Relaxed structures: Nb3V2N5

One point defect at a time was put into Nb3V2N5: N vacancy (next to 3 Nb and 3 V); V vacancy; Nb vacancy (site 1 of 2). The perfect cell has 40 atoms. Its lattice was held, and the atoms relaxed.

A neutral N vacancy (next to 3 Nb and 3 V) in Nb3V2N5 (P-6m2), 40-atom cell, relaxed in r2SCAN:
{"group": "P3m1", "cell": {"a": 5.756, "c": 13.899}, "sites": [["N", "1a", 0, 0, 0.0057], ["N", "1a", 0, 0, 0.3958], ["N", "1a", 0, 0, 0.6044], ["N", "1a", 0, 0, 0.814], ["N", "3d", 0.0001, 0.5001, 0.9993], ["N", "3d", 0.0002, 0.5001, 0.604], ["N", "3d", 0.0003, 0.5001, 0.8132], ["N", "3d", 0.0004, 0.5002, 0.3954], ["N", "3d", 0.001, 0.5005, 0.1871], ["Nb", "1c", "2/3", "1/3", 0.2904], ["Nb", "1c", "2/3", "1/3", 0.5005], ["Nb", "1c", "2/3", "1/3", 0.7088], ["Nb", "3d", 0.1665, 0.3329, 0.5002], ["Nb", "3d", 0.1666, 0.3333, 0.7091], ["Nb", "3d", 0.1669, 0.3339, 0.292], ["V", "1c", "2/3", "1/3", 0.0932], ["V", "1c", "2/3", "1/3", 0.9056], ["V", "3d", 0.1667, 0.3334, 0.9068], ["V", "3d", 0.1714, 0.3427, 0.0912]]}

A neutral N vacancy (next to 3 Nb and 3 V) in Nb3V2N5 (P-6m2), 40-atom cell, relaxed in PBEsol:
{"group": "P3m1", "cell": {"a": 5.72, "c": 13.822}, "sites": [["N", "1a", 0, 0, 0.0054], ["N", "1a", 0, 0, 0.3957], ["N", "1a", 0, 0, 0.6044], ["N", "1a", 0, 0, 0.814], ["N", "3d", 0.0003, 0.5001, 0.9992], ["N", "3d", 0.0003, 0.5002, 0.604], ["N", "3d", 0.0004, 0.5002, 0.8133], ["N", "3d", 0.0006, 0.5003, 0.1869], ["N", "3d", 0.0007, 0.5004, 0.3956], ["Nb", "1c", "2/3", "1/3", 0.2905], ["Nb", "1c", "2/3", "1/3", 0.5005], ["Nb", "1c", "2/3", "1/3", 0.7088], ["Nb", "3d", 0.1665, 0.3329, 0.5002], ["Nb", "3d", 0.1666, 0.3333, 0.709], ["Nb", "3d", 0.1667, 0.3335, 0.292], ["V", "1c", "2/3", "1/3", 0.0932], ["V", "1c", "2/3", "1/3", 0.9056], ["V", "3d", 0.1666, 0.3332, 0.9068], ["V", "3d", 0.1708, 0.3416, 0.0915]]}

A neutral V vacancy in Nb3V2N5 (P-6m2), 40-atom cell, spin-polarized, relaxed in r2SCAN:
{"group": "P3m1", "cell": {"a": 5.756, "c": 13.899}, "sites": [["N", "1b", "1/3", "2/3", 0.0008], ["N", "1b", "1/3", "2/3", 0.1854], ["N", "1b", "1/3", "2/3", 0.3968], ["N", "1b", "1/3", "2/3", 0.6043], ["N", "1b", "1/3", "2/3", 0.8128], ["N", "3d", 0.332, 0.166, 0.3941], ["N", "3d", 0.3321, 0.166, 0.6042], ["N", "3d", 0.3329, 0.1664, 0.8146], ["N", "3d", 0.3537, 0.1769, 0.1895], ["N", "3d", 0.3547, 0.1773, 0.9969], ["Nb", "1a", 0, 0, 0.2806], ["Nb", "1a", 0, 0, 0.4981], ["Nb", "1a", 0, 0, 0.7105], ["Nb", "3d", 0.0002, 0.5001, 0.4993], ["Nb", "3d", 0.0002, 0.5001, 0.7094], ["Nb", "3d", 0.5013, 0.0025, 0.2906], ["V", "1a", 0, 0, 0.9168], ["V", "3d", 0.5026, 0.0052, 0.9079], ["V", "3d", 0.5078, 0.0156, 0.0937]]}

A neutral V vacancy in Nb3V2N5 (P-6m2), 40-atom cell, spin-polarized, relaxed in PBEsol:
{"group": "P3m1", "cell": {"a": 5.72, "c": 13.822}, "sites": [["N", "1c", "2/3", "1/3", 0.001], ["N", "1c", "2/3", "1/3", 0.1854], ["N", "1c", "2/3", "1/3", 0.3967], ["N", "1c", "2/3", "1/3", 0.6042], ["N", "1c", "2/3", "1/3", 0.813], ["N", "3d", 0.1559, 0.3118, 0.9971], ["N", "3d", 0.1562, 0.3125, 0.1894], ["N", "3d", 0.1671, 0.3343, 0.8148], ["N", "3d", 0.1674, 0.3347, 0.6042], ["N", "3d", 0.1675, 0.335, 0.3939], ["Nb", "1b", "1/3", "2/3", 0.2806], ["Nb", "1b", "1/3", "2/3", 0.4981], ["Nb", "1b", "1/3", "2/3", 0.7105], ["Nb", "3d", 0.3308, 0.1654, 0.2906], ["Nb", "3d", 0.3335, 0.1667, 0.4993], ["Nb", "3d", 0.3335, 0.1667, 0.7094], ["V", "1b", "1/3", "2/3", 0.9169], ["V", "3d", 0.3188, 0.1594, 0.0936], ["V", "3d", 0.3283, 0.1641, 0.9077]]}

A neutral Nb vacancy (site 1 of 2) in Nb3V2N5 (P-6m2), 40-atom cell, relaxed in r2SCAN:
{"group": "P3m1", "cell": {"a": 5.756, "c": 13.899}, "sites": [["N", "1b", "1/3", "2/3", 0.0004], ["N", "1b", "1/3", "2/3", 0.1903], ["N", "1b", "1/3", "2/3", 0.3924], ["N", "1b", "1/3", "2/3", 0.6042], ["N", "1b", "1/3", "2/3", 0.8132], ["N", "3d", 0.3317, 0.1659, 0.6019], ["N", "3d", 0.3322, 0.1661, 0.8135], ["N", "3d", 0.3327, 0.1663, 0.0017], ["N", "3d", 0.3481, 0.1741, 0.3959], ["N", "3d", 0.3484, 0.1742, 0.1861], ["Nb", "1a", 0, 0, 0.4894], ["Nb", "1a", 0, 0, 0.7069], ["Nb", "3d", 0.0001, 0.5001, 0.708], ["Nb", "3d", 0.5013, 0.0026, 0.4986], ["Nb", "3d", 0.5051, 0.0102, 0.2913], ["V", "1a", 0, 0, 0.1049], ["V", "1a", 0, 0, 0.909], ["V", "3d", 0.0003, 0.5001, 0.9076], ["V", "3d", 0.5027, 0.0054, 0.0948]]}

A neutral Nb vacancy (site 1 of 2) in Nb3V2N5 (P-6m2), 40-atom cell, relaxed in PBEsol:
{"group": "P3m1", "cell": {"a": 5.72, "c": 13.822}, "sites": [["N", "1b", "1/3", "2/3", 0.0003], ["N", "1b", "1/3", "2/3", 0.1895], ["N", "1b", "1/3", "2/3", 0.393], ["N", "1b", "1/3", "2/3", 0.6043], ["N", "1b", "1/3", "2/3", 0.8133], ["N", "3d", 0.3316, 0.1658, 0.602], ["N", "3d", 0.3322, 0.1661, 0.8136], ["N", "3d", 0.3324, 0.1662, 0.0016], ["N", "3d", 0.3482, 0.1741, 0.3962], ["N", "3d", 0.3489, 0.1745, 0.1859], ["Nb", "1a", 0, 0, 0.4898], ["Nb", "1a", 0, 0, 0.707], ["Nb", "3d", 0.0001, 0.5, 0.708], ["Nb", "3d", 0.5012, 0.0024, 0.4986], ["Nb", "3d", 0.5045, 0.0089, 0.2913], ["V", "1a", 0, 0, 0.1044], ["V", "1a", 0, 0, 0.9088], ["V", "3d", 0.0003, 0.5002, 0.9075], ["V", "3d", 0.5024, 0.0049, 0.0948]]}
